Relaxed structures from a DFT study of interstitial Li in HfO2 (P42/nmc)

They can include metastable forms and reference structures, such as a clean host or a free molecule. Learned potentials proposed many of the starting structures, and made any amorphous part.

A periodic cell (Hf20LiO40, net moment 1 μB), relaxed in DD-RSH-CAM:
61
Lattice="3.5764 7.1528 -5.2019 3.5764 7.1528 5.2019 7.1528 -3.5764 -5.2019" pbc="T T T"
O 9.998 2.843 -7.953
O 8.107 4.478 -7.579
Hf 6.227 4.414 -6.654
Hf 9.856 4.497 -6.408
O 6.565 2.617 -5.738
O 6.224 6.127 -5.496
O 9.773 2.649 -5.438
O 9.774 6.374 -5.403
O 13.515 9.84 -5.409
O 4.61 4.245 -5.111
O 11.458 8.242 -5.093
O 8.077 0.767 -4.994
O 8.145 4.473 -4.94
O 7.822 8.004 -4.809
O 4.725 8 -4.682
Hf 7.988 2.622 -4.083
Hf 4.46 5.986 -4.036
Hf 11.621 6.481 -4.02
Hf 8.15 6.193 -3.877
Hf 7.986 -0.926 -3.77
Hf 4.288 2.635 -3.805
Li 6.291 7.992 -3.788
Hf 11.808 9.855 -3.798
O 6.237 2.452 -3.091
O 9.857 9.992 -3.109
O 6.171 6.359 -2.869
O 6.371 9.662 -2.94
O 6.19 -0.845 -2.832
O 2.509 2.457 -2.821
O 9.665 2.67 -2.814
O 9.941 6.152 -2.793
O 4.479 4.372 -2.45
O 8.1 0.738 -2.375
O 7.933 4.543 -2.386
O 11.617 8.113 -2.421
O 7.949 11.629 -2.437
O 4.388 0.836 -2.334
O 8.132 7.878 -2.265
O 4.504 8.368 -2.057
Hf 6.266 0.925 -1.436
Hf 9.694 4.425 -1.354
Hf 2.64 0.849 -1.255
Hf 2.683 4.487 -1.321
Hf 6.201 4.593 -1.274
Hf 6.247 11.646 -1.294
Hf 9.878 7.9 -1.245
Hf 6.358 8.086 -1.248
O 5.902 2.716 -0.548
O 2.811 2.728 -0.352
O 9.852 6.129 -0.183
O 6.312 6.333 -0.236
O 6.163 9.854 -0.228
O 7.973 4.393 0.194
O 4.47 4.638 0.163
O 8.103 8.08 0.265
O 4.301 8.099 0.475
Hf 4.519 2.824 1.108
Hf 8.003 6.221 1.313
Hf 4.356 6.33 1.424
O 6.235 6.155 2.298
O 4.393 7.691 3.125
